Crystal record: ZrTi2SeS5 (Cm)

This crystal was modelled from ZrSn2Se6 (P-31m; itself made from SnSe2 by substitution) by replacing Sn by Hf, then replacing 83.3% of the Se by S in an ordered pattern, then replacing Hf by Ti.

Method
r2SCAN+rVV10: meta-GGA DFT (VASP), gave the structure
HSE06: hybrid DFT (VASP), at the r2SCAN+rVV10 geometry
rev-vdW-DF2: plane-wave DFT (VASP), relaxed for itself

Computing times, on virtual CPUs of a shared Intel Xeon server
Method | k-points | One run
r2SCAN+rVV10 (VASP) | 6×6×5 | 3.5 min on 4 CPUs
rev-vdW-DF2 (VASP) | 6×6×5 | 3.3 min on 2 CPUs
OFR2 (VASP) | 6×6×5 | 2.4 min on 2 CPUs
HSE12 (VASP) | 3×3×3 | 2.7 min on 16 CPUs
HSE06 (VASP) | 3×3×3 | 2.6 min on 16 CPUs
One run is the wall time to compute the 9-atom cell from scratch, at fixed geometry with those k-points, plus any analysis of its bands, orbitals and charges, which differs between methods.

The formation energy's elemental references include the S8 molecule.

Structure
The crystal is monoclinic (Cm). Its primitive cell in extended XYZ format, in Å:
9
Lattice="6.1132 0.0059 -0.0117 -3.0515 5.2853 0.0234 -0.0123 0.0212 5.8604" pbc="T T T"
S 1.047 1.853 4.471
S -1.07 1.853 1.425
S 2.011 3.443 1.432
S 3.985 0.025 4.459
S -0.925 5.271 1.444
Se -2.011 3.482 4.314
Zr -0.012 0.021 0.05
Ti 3.044 1.747 0.017
Ti 0.027 3.529 0.028

Properties
Property | Method and value
Band gap (eV) | r2SCAN+rVV10 gives 0.44, HSE06 gives 0.91, rev-vdW-DF2 gives 0.05
Formation energy (eV/atom) | r2SCAN+rVV10 gives −1.614, rev-vdW-DF2 gives −1.480
Volume per atom (Å³) | r2SCAN+rVV10 gives 21.05, rev-vdW-DF2 gives 20.52
Harmonic-mean hole mass (m_e) | r2SCAN+rVV10 gives 0.27

In r2SCAN+rVV10 the gap is indirect; the valence edge is mainly S p and Se p; the conduction edge is mainly Ti d. The hybrid HSE12 in the program VASP disagrees on the band gap, giving 1.17 eV.